Computed properties of Al2Ga2Te2SeS (P3m1)

This crystal was derived from In4Te2SeS (P3m1; itself made from InSe by substitution) by replacing In by Ga, then replacing 50% of the Ga by Al in an ordered pattern.

Structure relaxed by PBE+D3(BJ) in the program ABINIT. Also run on that structure: G0W0@PBE (VASP). Relaxed separately: the machine-learned potential PET-OMAD-S+D3(BJ).

Computing times, on virtual CPUs of a shared server
Method | k-points | One run
PBE+D3(BJ) (ABINIT) | 7×7×2 | 1.7 min on 2 CPUs
r2SCAN+rVV10 (VASP) | 7×7×2 | not given
HSEsol (VASP) | 4×4×1 | not given
G0W0@PBE (VASP) | 3×3×1 | not given
PET-OMAD-S+D3(BJ) | n/a | under 1 s on 1 CPU
One run is the wall time to compute the 8-atom cell from scratch, at fixed geometry with those k-points, plus any analysis of its bands, orbitals and charges, which differs between methods.

The G0W0@PBE k-mesh misses a band edge, which was reached by a step of 0.39 eV along the PBE+D3(BJ) bands. Spin-orbit coupling is left out of the properties listed below, though the crystal holds Te. The formation energy's elemental references include the S8 molecule.

Trigonal, P3m1 (No. 156), with a = 3.880 Å, c = 16.319 Å
S 1b (1/3, 2/3, 0.6060)
Se 1c (2/3, 1/3, 0.1019)
Al 1b (1/3, 2/3, 0.3249), 1c (2/3, 1/3, 0.8186)
Ga 1c (2/3, 1/3, 0.6659), 1b (1/3, 2/3, 0.1726)
Te 1c (2/3, 1/3, 0.4082), 1b (1/3, 2/3, 0.9020)

Method | Band gap (eV) | Formation energy (eV/atom) | Volume per atom (Å³) | Bulk modulus (GPa)
PBE+D3(BJ) | 0.72 | −0.426 | 26.60 | n/a
G0W0@PBE | 1.32 | n/a | n/a | n/a
PET-OMAD-S+D3(BJ) | n/a | −0.378 | 25.12 | 36

In PBE+D3(BJ) the gap is direct; the valence edge is mainly S p, Se p and Te p.

At 0 K, PET-OMAD-S+D3(BJ) finds no imaginary vibration in a supercell of 32 atoms. Its PBE+D3(BJ) energy of mixing from Ga4Te2SeS and Al4Te2SeS in the P3m1 structure is +27 meV/atom.